MgGe2O5 (Pc)

The starting structure is that of Al2SiO5 (Pnma), with Al replaced by equal parts of Mg and Ge and Si replaced by Ge in one ordered arrangement.

The geometry is from PBE (VASP, 520 eV cutoff) under symmetry constraints. Values from the machine-learned potential SevenNet-0 follow a separate relaxation.

Computing times, on virtual CPUs of a shared server
Method | k-points | One run
PBE (VASP) | 4×3×3 | not given
HSE06@PBE (GPAW) | 2×2×2 | 5 min on 12 CPUs
SevenNet-0 | n/a | under 1 s on 1 CPU
One run is the wall time to compute the 32-atom cell from scratch, at fixed geometry with those k-points, plus any analysis of its bands, orbitals and charges, which differs between methods.

The crystal is monoclinic, Pc (No. 7), with a = 6.142 Å, b = 8.304 Å, c = 9.984 Å, β = 127.3°. Its sites are O 2a (0.380, 0.015, 0.882), 2a (0.115, 0.467, 0.138), 2a (0.851, 0.002, 0.856), 2a (0.641, 0.460, 0.129), 2a (0.238, 0.274, 0.460), 2a (0.798, 0.250, 0.520), 2a (0.896, 0.149, 0.125), 2a (0.096, 0.677, 0.365), 2a (0.368, 0.188, 0.146), 2a (0.639, 0.688, 0.363); Mg 2a (0.502, 0.248, 0.997), 2a (0.397, 0.590, 0.146); Ge 2a (0.996, 0.275, 0.011), 2a (0.598, 0.110, 0.358), 2a (0.095, 0.107, 0.343), 2a (0.890, 0.584, 0.159).

Property | PBE | SevenNet-0
Formation energy (eV/atom) | −1.866 | −1.908
Bulk modulus (GPa) | n/a | 78

At 0 K, SevenNet-0 finds no imaginary vibration in a supercell of 64 atoms.